Computed properties of CdZr3S (Cmcm)

This crystal was modelled from MgZr3O (Cmcm) by replacing Mg by Cd, then replacing O by S.

The geometry is from r2SCAN (our DFT code, 500 eV cutoff) under symmetry constraints. Values from the hybrid HSE06 (our DFT code), PBEsol (our DFT code) and the machine-learned potential MACE-MPA-0 follow a separate relaxation.

Computing times, on virtual CPUs of a shared AMD EPYC server
Method | k-points | One run
r2SCAN (our DFT code) | 11×11×4 | 2.2 min on 1 CPU
PBEsol (our DFT code) | 11×11×4 | 86 s on 1 CPU
r2SCAN+D3(BJ)-ATM (our DFT code) | 11×11×4 | 76 s on 4 CPUs
TM (VASP) | 11×11×4 | not given
HSE06 (our DFT code) | 10×10×4 | 55 s on 16 CPUs
MACE-MPA-0 | n/a | under 1 s on 1 CPU
One run is the wall time to compute the 10-atom cell from scratch, at fixed geometry with those k-points, plus any analysis of its bands, orbitals and charges, which differs between methods.

The formation energy's elemental references include the S8 molecule. HSE06 tends to make a metal's bands too wide and its moments too large, so a GGA is often nearer to measurement. The density of states is a broadened average over interpolated bands, and can be 20% or more from the value at the Fermi level itself.

{"space_group": "Cmcm (No. 63)", "abc_angstrom": [3.615, 11.946, 9.722], "angles": [90, 90, 90], "sites": [["S", "4a", 0, 0, 0], ["Cd", "4c", 0, 0.7446, 0.25], ["Zr", "4c", 0, 0.0436, 0.25], ["Zr", "8f", 0, 0.3599, 0.0479]]}

At 0 K, PBEsol finds no imaginary vibration at the zone centre.

Property | r2SCAN | HSE06 | PBEsol | MACE-MPA-0
Formation energy (eV/atom) | −0.816 | −0.800 | −0.793 | −0.699
Volume per atom (Å³) | 20.99 | 20.84 | 20.31 | 21.11
Bulk modulus (GPa) | 114 | n/a | 117 | 110
Density of states at E_F (states/eV per atom) | 0.83 | 0.63 | 0.90 | n/a
Shear modulus (GPa) | 43 | n/a | 35 | 39
Debye temperature from elasticity (K) | 309 | n/a | 280 | 294
Highest phonon at Γ (cm⁻¹) | n/a | n/a | 439 | 336

It has no band gap in r2SCAN, and the states at the Fermi level are mainly Zr d. It has none in HSE06 either.